Relaxed structures: Sr4Ga3Ge

In Sr4Ga3Ge, every Sr atom was replaced by Na, Ca or Eu. Each began in the structure of Sr4Ga3Ge, and the atoms and the lattice relaxed within its symmetry.

Sr4Ga3Ge (Pmm2), relaxed in PBEsol (VASP):
{"group": "Pmm2", "cell": {"a": 4.327, "b": 4.659, "c": 11.76}, "sites": [["Ga", "1a", 0, 0, 0.6992], ["Ga", "1b", 0, 0.5, 0.2029], ["Ga", "1c", 0.5, 0, 0.5816], ["Ge", "1d", 0.5, 0.5, 0.0722], ["Sr", "1a", 0, 0, 0.9994], ["Sr", "1b", 0, 0.5, 0.4972], ["Sr", "1c", 0.5, 0, 0.2786], ["Sr", "1d", 0.5, 0.5, 0.7847]]}

Na4Ga3Ge (Pmm2), relaxed in PBEsol (VASP):
{"group": "Pmm2", "cell": {"a": 4.276, "b": 4.676, "c": 10.386}, "sites": [["Ga", "1a", 0, 0, 0.6899], ["Ga", "1b", 0, 0.5, 0.1973], ["Ga", "1c", 0.5, 0, 0.5875], ["Ge", "1d", 0.5, 0.5, 0.0823], ["Na", "1a", 0, 0, 0.9923], ["Na", "1b", 0, 0.5, 0.4946], ["Na", "1c", 0.5, 0, 0.2842], ["Na", "1d", 0.5, 0.5, 0.7877]]}

Ca4Ga3Ge (Pmm2), relaxed in PBEsol (VASP):
{"group": "Pmm2", "cell": {"a": 4.186, "b": 4.351, "c": 11.051}, "sites": [["Ca", "1a", 0, 0, 0.9986], ["Ca", "1b", 0, 0.5, 0.4968], ["Ca", "1c", 0.5, 0, 0.2793], ["Ca", "1d", 0.5, 0.5, 0.7846], ["Ga", "1a", 0, 0, 0.7066], ["Ga", "1b", 0, 0.5, 0.2079], ["Ga", "1c", 0.5, 0, 0.5733], ["Ge", "1d", 0.5, 0.5, 0.0686]]}

Ca4Ga3Ge (Pmm2), held on the lattice of Sr4Ga3Ge, relaxed in r2SCAN (VASP):
{"group": "Pmm2", "cell": {"a": 4.363, "b": 4.732, "c": 11.857}, "sites": [["Ca", "1a", 0, 0, 0.004], ["Ca", "1b", 0, 0.5, 0.5032], ["Ca", "1c", 0.5, 0, 0.2706], ["Ca", "1d", 0.5, 0.5, 0.78], ["Ga", "1a", 0, 0, 0.7016], ["Ga", "1b", 0, 0.5, 0.2033], ["Ga", "1c", 0.5, 0, 0.5828], ["Ge", "1d", 0.5, 0.5, 0.0702]]}

Ca4Ga3Ge (Pmm2), held on the lattice of Sr4Ga3Ge, relaxed in PBEsol (VASP):
{"group": "Pmm2", "cell": {"a": 4.326, "b": 4.659, "c": 11.76}, "sites": [["Ca", "1a", 0, 0, 0.0035], ["Ca", "1b", 0, 0.5, 0.5024], ["Ca", "1c", 0.5, 0, 0.2728], ["Ca", "1d", 0.5, 0.5, 0.7801], ["Ga", "1a", 0, 0, 0.7022], ["Ga", "1b", 0, 0.5, 0.2043], ["Ga", "1c", 0.5, 0, 0.5798], ["Ge", "1d", 0.5, 0.5, 0.0706]]}
